CdHg2MgS4 (Cm)

CdHg2MgS4 was modelled from CdHg2ZnTe4 (Cm; itself made from CdTe by substitution) by replacing Te by S, then replacing Zn by Mg.

How was it computed?
We optimised the atoms and lattice with plane-wave HSE06 in our DFT code, keeping the symmetry. For comparison we relaxed it with r2SCAN (our DFT code) and the machine-learned potential MACE-MPA-0.

Computing times, on virtual CPUs of a shared AMD EPYC server
Method | k-points | One run
HSE06 (our DFT code) | 10×10×6 | 1.8 min on 16 CPUs
r2SCAN (our DFT code) | 10×10×6 | 2.8 min on 2 CPUs
r2SCAN+rVV10 (our DFT code) | 10×10×6 | 1.7 min on 2 CPUs
DD-r2SCANH (our DFT code) | 6×6×3 | 88 s on 4 CPUs
MACE-MPA-0 | n/a | under 1 s on 1 CPU
One run is the wall time to compute the 8-atom cell from scratch, at fixed geometry with those k-points, plus any analysis of its bands, orbitals and charges, which differs between methods. One run of DD-r2SCANH (our DFT code) leaves out the run for its permittivity.

Spin-orbit coupling is left out of the properties listed below, though the crystal holds Hg. The formation energy's elemental references include the S8 molecule.

Where are the atoms?
{"space_group": "Cm (No. 8)", "abc_angstrom": [13.718, 4.148, 7.135], "angles": [90, 100.2, 90], "sites": [["Mg", "2a", 0.9994, 0, 0.9966], ["Cd", "2a", 0.7489, 0, 0.2472], ["S", "2a", 0.6891, 0, 0.564], ["S", "2a", 0.1809, 0, 0.0635], ["S", "2a", 0.9372, 0, 0.3005], ["S", "2a", 0.4425, 0, 0.8232], ["Hg", "2a", 0.4992, 0, 0.4984], ["Hg", "2a", 0.2528, 0, 0.7565]]}

What is known of its stability?
At 0 K, MACE-MPA-0 finds no imaginary vibration in a supercell of 64 atoms.

What does the calculation predict?
Property | HSE06 | r2SCAN | MACE-MPA-0
Band gap (eV) | 1.60 | 1.04 | n/a
Formation energy (eV/atom) | −0.710 | −0.731 | −0.578
Volume per atom (Å³) | 24.97 | 24.97 | 25.91
Bulk modulus (GPa) | n/a | n/a | 50
Harmonic-mean electron mass (m_e) | n/a | 0.135 | n/a

In HSE06 the gap is direct. OptB88-vdW in the program VASP disagrees on the band gap, giving 0.59 eV. PBEsol in our DFT code disagrees on the band gap, giving 0.61 eV.